Relaxed structures: C6H14N8NiO2

Hydrostatic pressure was applied to C6H14N8NiO2. The atoms and the lattice relaxed at each pressure.

C6H14N8NiO2 (P21/c), relaxed in r2SCAN+rVV10 (our DFT code) (doubtful):
{"group": "P2_1/c", "cell": {"a": 5.445, "b": 6.609, "c": 14.794, "beta": 97.07}, "sites": [["C", "4e", 0.1923, 0.5516, 0.7926], ["C", "4e", 0.3277, 0.6202, 0.358], ["C", "4e", 0.4228, 0.0783, 0.6031], ["H", "4e", 0.0068, 0.6004, 0.8034], ["H", "4e", 0.1343, 0.593, 0.3664], ["H", "4e", 0.2111, 0.1098, 0.3056], ["H", "4e", 0.2211, 0.584, 0.7221], ["H", "4e", 0.2435, 0.1752, 0.046], ["H", "4e", 0.3695, 0.5498, 0.2947], ["H", "4e", 0.4422, 0.5488, 0.4144], ["N", "4e", 0.1991, 0.6899, 0.0656], ["N", "4e", 0.2402, 0.1724, 0.5533], ["N", "4e", 0.3694, 0.6633, 0.8556], ["N", "4e", 0.4024, 0.6299, 0.1135], ["Ni", "2c", 0, 0, 0.5], ["O", "4e", 0.148, 0.6274, 0.566]]}

C6H14N8NiO2 (P21/c), relaxed in rVV10 (our DFT code):
{"group": "P2_1/c", "cell": {"a": 5.484, "b": 6.63, "c": 15.013, "beta": 97.15}, "sites": [["C", "4e", 0.1922, 0.5523, 0.7911], ["C", "4e", 0.3266, 0.6176, 0.3566], ["C", "4e", 0.4237, 0.0794, 0.6043], ["H", "4e", 0.0066, 0.6012, 0.8014], ["H", "4e", 0.1336, 0.5903, 0.3652], ["H", "4e", 0.2111, 0.1094, 0.3043], ["H", "4e", 0.2217, 0.5841, 0.7213], ["H", "4e", 0.2441, 0.1733, 0.0471], ["H", "4e", 0.3675, 0.5467, 0.2938], ["H", "4e", 0.4419, 0.5462, 0.4124], ["N", "4e", 0.2001, 0.6915, 0.0669], ["N", "4e", 0.2417, 0.1734, 0.5542], ["N", "4e", 0.3689, 0.6649, 0.8539], ["N", "4e", 0.4033, 0.6301, 0.1148], ["Ni", "2c", 0, 0, 0.5], ["O", "4e", 0.1486, 0.6236, 0.5682]]}

C6H14N8NiO2 (P21/c), relaxed in rev-vdW-DF2 (CP2K):
{"group": "P2_1/c", "cell": {"a": 5.537, "b": 6.692, "c": 14.931, "beta": 97.54}, "sites": [["C", "4e", 0.1926, 0.5512, 0.7936], ["C", "4e", 0.3298, 0.6213, 0.3584], ["C", "4e", 0.4235, 0.0776, 0.602], ["H", "4e", 0.0082, 0.6017, 0.8031], ["H", "4e", 0.1383, 0.5919, 0.3666], ["H", "4e", 0.2095, 0.1095, 0.3076], ["H", "4e", 0.2238, 0.5816, 0.7232], ["H", "4e", 0.2424, 0.1771, 0.0441], ["H", "4e", 0.3711, 0.554, 0.2945], ["H", "4e", 0.4453, 0.5495, 0.4146], ["N", "4e", 0.1982, 0.6887, 0.0653], ["N", "4e", 0.24, 0.1705, 0.5523], ["N", "4e", 0.3682, 0.6626, 0.8572], ["N", "4e", 0.4034, 0.63, 0.1129], ["Ni", "2c", 0, 0, 0.5], ["O", "4e", 0.1454, 0.6273, 0.5665]]}

C6H14N8NiO2 (P21/c), at 2 GPa, relaxed in r2SCAN+rVV10 (our DFT code) (doubtful):
{"group": "P2_1/c", "cell": {"a": 5.224, "b": 6.501, "c": 14.287, "beta": 94.48}, "sites": [["C", "4e", 0.1841, 0.5507, 0.7882], ["C", "4e", 0.3181, 0.6144, 0.3537], ["C", "4e", 0.428, 0.0797, 0.6053], ["H", "4e", 0.0084, 0.1074, 0.7027], ["H", "4e", 0.1182, 0.5871, 0.3663], ["H", "4e", 0.1944, 0.1122, 0.3051], ["H", "4e", 0.2269, 0.5746, 0.7153], ["H", "4e", 0.2501, 0.1702, 0.0458], ["H", "4e", 0.3588, 0.5455, 0.2867], ["H", "4e", 0.438, 0.5398, 0.4091], ["N", "4e", 0.2029, 0.6922, 0.0651], ["N", "4e", 0.2446, 0.175, 0.5539], ["N", "4e", 0.3623, 0.666, 0.8515], ["N", "4e", 0.4072, 0.6321, 0.1151], ["Ni", "2c", 0, 0, 0.5], ["O", "4e", 0.153, 0.6214, 0.563]]}

C6H14N8NiO2 (P21/c), at 2 GPa, relaxed in rVV10 (our DFT code):
{"group": "P2_1/c", "cell": {"a": 5.277, "b": 6.532, "c": 14.441, "beta": 94.68}, "sites": [["C", "4e", 0.1831, 0.5516, 0.7874], ["C", "4e", 0.3176, 0.6121, 0.3529], ["C", "4e", 0.4295, 0.0806, 0.606], ["H", "4e", 0.0087, 0.1094, 0.7044], ["H", "4e", 0.119, 0.5838, 0.3656], ["H", "4e", 0.1924, 0.1112, 0.3048], ["H", "4e", 0.227, 0.5739, 0.715], ["H", "4e", 0.2502, 0.1688, 0.0468], ["H", "4e", 0.3577, 0.5434, 0.2862], ["H", "4e", 0.4382, 0.5377, 0.4079], ["N", "4e", 0.2047, 0.6936, 0.0659], ["N", "4e", 0.246, 0.1758, 0.5546], ["N", "4e", 0.361, 0.6674, 0.8508], ["N", "4e", 0.4096, 0.6322, 0.1157], ["Ni", "2c", 0, 0, 0.5], ["O", "4e", 0.1551, 0.6181, 0.5643]]}

C6H14N8NiO2 (P21/c), at 2 GPa, relaxed in rev-vdW-DF2 (CP2K):
{"group": "P2_1/c", "cell": {"a": 5.302, "b": 6.564, "c": 14.361, "beta": 94.83}, "sites": [["C", "4e", 0.1831, 0.5516, 0.7891], ["C", "4e", 0.3198, 0.6134, 0.3539], ["C", "4e", 0.4295, 0.0799, 0.6042], ["H", "4e", 0.0083, 0.1104, 0.7032], ["H", "4e", 0.1222, 0.5831, 0.3673], ["H", "4e", 0.1913, 0.111, 0.307], ["H", "4e", 0.2286, 0.5738, 0.7162], ["H", "4e", 0.249, 0.1708, 0.0436], ["H", "4e", 0.3585, 0.5484, 0.2857], ["H", "4e", 0.4428, 0.5378, 0.4085], ["N", "4e", 0.2024, 0.6911, 0.0649], ["N", "4e", 0.2448, 0.174, 0.5526], ["N", "4e", 0.36, 0.6667, 0.8532], ["N", "4e", 0.4095, 0.632, 0.1145], ["Ni", "2c", 0, 0, 0.5], ["O", "4e", 0.1512, 0.6205, 0.5635]]}

C6H14N8NiO2 (P21/c), at 4 GPa, relaxed in r2SCAN+rVV10 (our DFT code):
{"group": "P2_1/c", "cell": {"a": 5.097, "b": 6.434, "c": 13.983, "beta": 92.96}, "sites": [["C", "4e", 0.1796, 0.5521, 0.7856], ["C", "4e", 0.3135, 0.6093, 0.3519], ["C", "4e", 0.4304, 0.0817, 0.6067], ["H", "4e", 0.0161, 0.1155, 0.7072], ["H", "4e", 0.1095, 0.5822, 0.3669], ["H", "4e", 0.1818, 0.111, 0.3056], ["H", "4e", 0.2322, 0.5688, 0.7114], ["H", "4e", 0.2534, 0.1666, 0.0453], ["H", "4e", 0.3543, 0.54, 0.283], ["H", "4e", 0.4364, 0.5338, 0.407], ["N", "4e", 0.2059, 0.6928, 0.0648], ["N", "4e", 0.2464, 0.1774, 0.5541], ["N", "4e", 0.3591, 0.6693, 0.849], ["N", "4e", 0.4106, 0.6324, 0.1162], ["Ni", "2c", 0, 0, 0.5], ["O", "4e", 0.1583, 0.6185, 0.5606]]}

C6H14N8NiO2 (P21/c), at 4 GPa, relaxed in rVV10 (our DFT code):
{"group": "P2_1/c", "cell": {"a": 5.135, "b": 6.471, "c": 14.153, "beta": 93.02}, "sites": [["C", "4e", 0.1788, 0.5529, 0.7847], ["C", "4e", 0.3124, 0.6079, 0.3512], ["C", "4e", 0.4321, 0.0822, 0.6074], ["H", "4e", 0.0166, 0.1168, 0.709], ["H", "4e", 0.1087, 0.5802, 0.366], ["H", "4e", 0.1797, 0.1101, 0.3049], ["H", "4e", 0.2331, 0.5684, 0.7112], ["H", "4e", 0.2545, 0.1658, 0.0462], ["H", "4e", 0.3538, 0.5382, 0.283], ["H", "4e", 0.4349, 0.5329, 0.4063], ["N", "4e", 0.2076, 0.6942, 0.0656], ["N", "4e", 0.2483, 0.1777, 0.5548], ["N", "4e", 0.3576, 0.6702, 0.8482], ["N", "4e", 0.4127, 0.6327, 0.1168], ["Ni", "2c", 0, 0, 0.5], ["O", "4e", 0.1604, 0.6154, 0.5616]]}

C6H14N8NiO2 (P21/c), at 4 GPa, relaxed in rev-vdW-DF2 (CP2K):
{"group": "P2_1/c", "cell": {"a": 5.174, "b": 6.485, "c": 14.015, "beta": 93.26}, "sites": [["C", "4e", 0.1784, 0.5519, 0.7864], ["C", "4e", 0.3149, 0.6087, 0.3519], ["C", "4e", 0.4319, 0.0812, 0.6058], ["H", "4e", 0.0162, 0.1162, 0.7072], ["H", "4e", 0.113, 0.5784, 0.3674], ["H", "4e", 0.1799, 0.1114, 0.307], ["H", "4e", 0.2328, 0.568, 0.7119], ["H", "4e", 0.2521, 0.1668, 0.044], ["H", "4e", 0.3551, 0.5433, 0.2818], ["H", "4e", 0.4399, 0.5323, 0.4067], ["N", "4e", 0.2056, 0.6926, 0.0643], ["N", "4e", 0.2459, 0.1763, 0.5535], ["N", "4e", 0.3561, 0.6691, 0.8508], ["N", "4e", 0.4131, 0.6334, 0.1153], ["Ni", "2c", 0, 0, 0.5], ["O", "4e", 0.1568, 0.6163, 0.5605]]}

C6H14N8NiO2 (P21/c), at 8 GPa, relaxed in r2SCAN+rVV10 (our DFT code):
{"group": "P2_1/c", "cell": {"a": 4.905, "b": 6.347, "c": 13.647, "beta": 90.88}, "sites": [["C", "4e", 0.1736, 0.5565, 0.7816], ["C", "4e", 0.3074, 0.6013, 0.3496], ["C", "4e", 0.4333, 0.0853, 0.609], ["H", "4e", 0.026, 0.1284, 0.7136], ["H", "4e", 0.096, 0.5759, 0.3679], ["H", "4e", 0.1635, 0.1063, 0.3056], ["H", "4e", 0.2393, 0.5631, 0.706], ["H", "4e", 0.2588, 0.1617, 0.0442], ["H", "4e", 0.3486, 0.5292, 0.2792], ["H", "4e", 0.4339, 0.5258, 0.4048], ["N", "4e", 0.2109, 0.6928, 0.0645], ["N", "4e", 0.2484, 0.1808, 0.5546], ["N", "4e", 0.3563, 0.6754, 0.8447], ["N", "4e", 0.4154, 0.6317, 0.1182], ["Ni", "2c", 0, 0, 0.5], ["O", "4e", 0.1682, 0.6158, 0.5568]]}

C6H14N8NiO2 (P21/c), at 8 GPa, relaxed in rVV10 (our DFT code):
{"group": "P2_1/c", "cell": {"a": 4.954, "b": 6.385, "c": 13.776, "beta": 90.99}, "sites": [["C", "4e", 0.1728, 0.5573, 0.7812], ["C", "4e", 0.3068, 0.5999, 0.3495], ["C", "4e", 0.4349, 0.0857, 0.6095], ["H", "4e", 0.0258, 0.1301, 0.7152], ["H", "4e", 0.0965, 0.5737, 0.3675], ["H", "4e", 0.1612, 0.1051, 0.3054], ["H", "4e", 0.2399, 0.5625, 0.7061], ["H", "4e", 0.2596, 0.1611, 0.0448], ["H", "4e", 0.3485, 0.5275, 0.2795], ["H", "4e", 0.4329, 0.5251, 0.4047], ["N", "4e", 0.2125, 0.694, 0.0651], ["N", "4e", 0.2503, 0.181, 0.5551], ["N", "4e", 0.3548, 0.6764, 0.8444], ["N", "4e", 0.4177, 0.632, 0.1186], ["Ni", "2c", 0, 0, 0.5], ["O", "4e", 0.1701, 0.6129, 0.5576]]}

C6H14N8NiO2 (P21/c), at 8 GPa, relaxed in rev-vdW-DF2 (CP2K):
{"group": "P2_1/c", "cell": {"a": 4.983, "b": 6.387, "c": 13.637, "beta": 91.14}, "sites": [["C", "4e", 0.1715, 0.556, 0.7826], ["C", "4e", 0.3094, 0.6003, 0.3497], ["C", "4e", 0.4353, 0.0846, 0.608], ["H", "4e", 0.0272, 0.1283, 0.713], ["H", "4e", 0.1004, 0.5708, 0.3681], ["H", "4e", 0.1621, 0.1074, 0.307], ["H", "4e", 0.238, 0.563, 0.7064], ["H", "4e", 0.2575, 0.1616, 0.043], ["H", "4e", 0.3516, 0.5321, 0.2778], ["H", "4e", 0.4374, 0.5241, 0.4049], ["N", "4e", 0.2106, 0.6929, 0.0639], ["N", "4e", 0.2481, 0.1798, 0.5541], ["N", "4e", 0.3525, 0.6752, 0.8467], ["N", "4e", 0.4186, 0.6333, 0.1172], ["Ni", "2c", 0, 0, 0.5], ["O", "4e", 0.166, 0.6129, 0.5566]]}
